Monoclinic Sr4BeCdP2As2 from first principles

Sr4BeCdP2As2 was modelled from Sr2ZnPAs (P21/m) by replacing 50% of the Zn by Cd in an ordered pattern, then replacing Zn by Cu, then replacing Cu by Be.

How was it computed?
We optimised the atoms and lattice with plane-wave r2SCAN in our DFT code, keeping the symmetry. For comparison we relaxed it with the hybrid HSE06 (our DFT code) and PBEsol (our DFT code).

Computing times, on virtual CPUs of a shared AMD EPYC server
Method | k-points | One run
r2SCAN (our DFT code) | 4×7×4 | 2.4 min on 1 CPU
PBEsol (our DFT code) | 4×7×4 | 95 s on 1 CPU
SCAN (VASP) | 4×7×4 | not given
HSE06 (our DFT code) | 4×7×4 | 94 s on 6 CPUs
One run is the wall time to compute the 10-atom cell from scratch, at fixed geometry with those k-points, plus any analysis of its bands, orbitals and charges, which differs between methods.

The formation energy's elemental references include orthorhombic P.

What does the calculation predict?
Property | r2SCAN | HSE06 | PBEsol
Band gap (eV) | 0.75 | 1.04 | 0.31
Formation energy (eV/atom) | −1.017 | −0.942 | −0.840
Volume per atom (Å³) | 28.05 | 28.07 | 27.01
Bulk modulus (GPa) | n/a | n/a | 37
Harmonic-mean electron mass (m_e) | 0.765 | n/a | 0.729
Harmonic-mean hole mass (m_e) | 0.24 | 0.23 | 0.16

In r2SCAN the gap is indirect; the valence edge is mainly P p and As p. OptB88-vdW in the program VASP disagrees on the harmonic-mean electron mass, giving 0.133 m_e.

What is known of its stability?
At 0 K, r2SCAN finds no imaginary vibration at the zone centre.

Where are the atoms?
data_Sr4BeCdP2As2
_symmetry_space_group_name_H-M 'Pm'
_symmetry_Int_Tables_number 6
_cell_length_a 7.546
_cell_length_b 4.218
_cell_length_c 9.186
_cell_angle_alpha 90
_cell_angle_beta 106.36
_cell_angle_gamma 90
loop_
_atom_site_label
_atom_site_fract_x
_atom_site_fract_y
_atom_site_fract_z
P1 0.8318 0.5 0.83
P2 0.2055 0 0.1828
Cd1 0.4983 0.5 0.732
Be1 0.4896 0 0.2599
As1 0.6593 0.5 0.2968
As2 0.2748 0 0.6851
Sr1 0.1936 0.5 0.4012
Sr2 0.8188 0 0.5952
Sr3 0.2315 0.5 0.9613
Sr4 0.7967 0 0.0556